Relaxed structures: AlSi2TaO8

One point defect at a time was put into AlSi2TaO8: Si vacancy (site 2 of 2); Al-on-Si antisite (site 2 of 2); O interstitial. The perfect cell has 24 atoms. Its lattice was held, and the atoms relaxed.

A neutral Si vacancy (site 2 of 2) in AlSi2TaO8 (I-4m2), 24-atom cell, spin-polarized, relaxed in LDA (VASP):
23
Lattice="0 0 5.9316 -6.2189 0 0 0 -6.2189 0" pbc="T T T"
Ta -0.343 -6.183 0.031
O -2.119 -6.139 0.173
O -4.326 -3.11 1.07
O -1.926 -3.056 1.082
O -3.817 -0.703 1.394
Al -0.007 -3.072 1.51
O -6.167 -5.004 1.793
O -0.005 -1.145 1.81
O -3.177 -1.164 2.347
O -3.111 -5.099 2.653
Ta -3.13 -3.321 2.896
Si -6.111 -6.175 2.967
O -5.064 -3.063 3.318
O -1.207 -3.071 3.322
O -1.175 -6.208 3.965
O -4.956 -6.201 4.139
Al -3.029 -6.096 4.347
Si -0.026 -3.071 4.427
O -3.124 -1.837 4.718
O -3.151 -4.252 4.822
O -0.035 -4.298 5.467
O -0.029 -1.874 5.507
Si -3.122 -3.008 5.874

A neutral Al-on-Si antisite (site 2 of 2) in AlSi2TaO8 (I-4m2), 24-atom cell, relaxed in LDA (VASP):
{"group": "P-4m2", "cell": {"a": 6.219, "c": 5.932}, "sites": [["Al", "1a", 0, 0, 0], ["Al", "1b", 0.5, 0.5, 0], ["Al", "1c", 0.5, 0.5, 0.5], ["O", "4j", 0, 0.1913, 0.322], ["O", "4j", 0, 0.3039, 0.9424], ["O", "4k", 0.1936, 0.5, 0.5735], ["O", "4k", 0.3013, 0.5, 0.1954], ["Si", "1d", 0, 0, 0.5], ["Si", "2g", 0, 0.5, 0.7594], ["Ta", "2g", 0, 0.5, 0.2624]]}

A neutral O interstitial in AlSi2TaO8 (I-4m2), 24-atom cell, relaxed in LDA (VASP):
25
Lattice="0 0 5.9316 -6.2189 0 0 0 -6.2189 0" pbc="T T T"
O -4.328 -3.749 0.343
O -4.307 -0.216 0.375
O -1.945 -0.089 0.37
O -2.004 -3.045 1.136
Al -0.21 -2.976 1.542
O -4.564 -2.924 1.479
Si -3.131 -0.062 1.457
O -0.002 -4.968 1.82
O -0.043 -1.123 1.851
O -3.162 -4.946 2.322
O -3.085 -1.14 2.659
Si -6.181 -6.159 2.962
Ta -3.067 -3.143 2.972
O -1.028 -3.047 3.253
O -4.824 -3.115 3.724
O -4.973 -6.2 4.086
O -1.142 -0.118 4.065
Si -6.193 -3.127 4.501
Al -3.004 -0.175 4.465
O -2.806 -4.482 4.608
O -2.846 -2.023 4.789
O -0.326 -4.379 5.428
O -0.087 -1.986 5.629
Si -2.858 -3.322 5.733
Ta 0 -0.011 5.923
